Monoclinic Bi3Se2S2 from first principles

The starting structure is a calculated one from the Alexandria database (agm003305025).

We optimised the atoms and lattice with plane-wave r2SCAN in VASP, keeping the symmetry. For comparison we relaxed it with PBEsol (VASP) and the machine-learned potential PET-OMat-S.

Computing times, on virtual CPUs of a shared Intel Xeon server
Method | k-points | One run
r2SCAN (VASP) | 9×7×9 | not given
r2SCAN (GPAW) | 9×7×9 | 12 min on 8 CPUs
PBEsol (VASP) | 9×7×9 | not given
SCAN+rVV10 (VASP) | 9×7×9 | not given
PET-OMat-S | n/a | under 1 s on 1 CPU
One run is the wall time to compute the 7-atom cell from scratch, at fixed geometry with those k-points, plus any analysis of its bands, orbitals and charges, which differs between methods.

The formation energy's elemental references include the S8 molecule. The density of states is a broadened average over interpolated bands, and can be 20% or more from the value at the Fermi level itself.

Property | Method and value
Formation energy (eV/atom) | r2SCAN gives −0.284, PBEsol gives −0.274, PET-OMat-S gives −0.265
Volume per atom (Å³) | r2SCAN gives 30.05, PBEsol gives 29.31, PET-OMat-S gives 31.04
Bulk modulus (GPa) | PET-OMat-S gives 32
Density of states at E_F (states/eV per atom) | r2SCAN gives 0.37, PBEsol gives 0.39

It has no band gap in r2SCAN, and the states at the Fermi level are mainly Bi p.

At 0 K, PET-OMat-S finds no imaginary vibration in a supercell of 14 atoms.

The crystal is monoclinic (C2/m). Its primitive cell in fractional coordinates:
a, b, c = 4.439, 6.959, 8.042 Å; α, β, γ = 117.03°, 106.02°, 90°
S 0.1362 0.4536 0.2723
S 0.8638 0.5464 0.7277
Se 0.3717 0.0102 0.7433
Se 0.6283 0.9898 0.2567
Bi 0 0 0
Bi 0.267 0.2831 0.5341
Bi 0.733 0.7169 0.4659